Crystal record: Mn4SeTe3 (P4mm)

Mn4SeTe3 was modelled from Fe4SeTe3 (P4mm; itself made from FeTe by substitution) by replacing Fe by Mn.

Method
GPAW relaxed the cell in PBE+D3(BJ), with GPAW's PBE PAW data sets, plane waves to 550 eV, Gaussian smearing of 0.1 eV, D3(BJ) dispersion. That geometry also served for LAK (VASP).

Computing times, on virtual CPUs of a shared server
Method | k-points | One run
PBE+D3(BJ) (GPAW) | 11×11×3 | 1.7 min on 8 CPUs
LAK (VASP) | 11×11×3 | not given
One run is the wall time to compute the 8-atom cell from scratch, at fixed geometry with those k-points, plus any analysis of its bands, orbitals and charges, which differs between methods.

The density of states is a broadened average over interpolated bands, and can be 20% or more from the value at the Fermi level itself. The formation energy's elemental references include antiferromagnetic fcc Mn. Bulk Mn4SeTe3 was computed with parallel spins. At its relaxed geometry under PBE+D3(BJ), one antiparallel start ends about 25 meV per magnetic atom lower, so the moment, gap and stability given are not the ground state's.

Properties
Formation energy (eV/atom): PBE+D3(BJ) gives −0.103
Spin moment per atom (μB): PBE+D3(BJ) gives 0.75, LAK gives 1.32
Volume per atom (Å³): PBE+D3(BJ) gives 20.30
Density of states at E_F (states/eV per atom): PBE+D3(BJ) gives 0.73, LAK gives 0.94

It has no band gap in PBE+D3(BJ), and the states at the Fermi level are mainly Mn d. Local-orbital vdW-DF-cx in the program SIESTA disagrees on the formation energy, giving 0.032 eV/atom.

Structure
The crystal is tetragonal (P4mm). Its primitive cell in JSON:
{"lattice_angstrom": [[3.642, 0.0, 0.0], [0.0, 0.0, -3.642], [0.0, 12.2436, 0.0]], "species": ["Mn", "Mn", "Mn", "Mn", "Se", "Te", "Te", "Te"], "fractional": [[0.5, 0.0, 0.0042], [0.0, 0.5, 0.0042], [0.5, 0.0, 0.4907], [0.0, 0.5, 0.4907], [0.0, 0.0, 0.3653], [0.5, 0.5, 0.1502], [0.0, 0.0, 0.8584], [0.5, 0.5, 0.6362]]}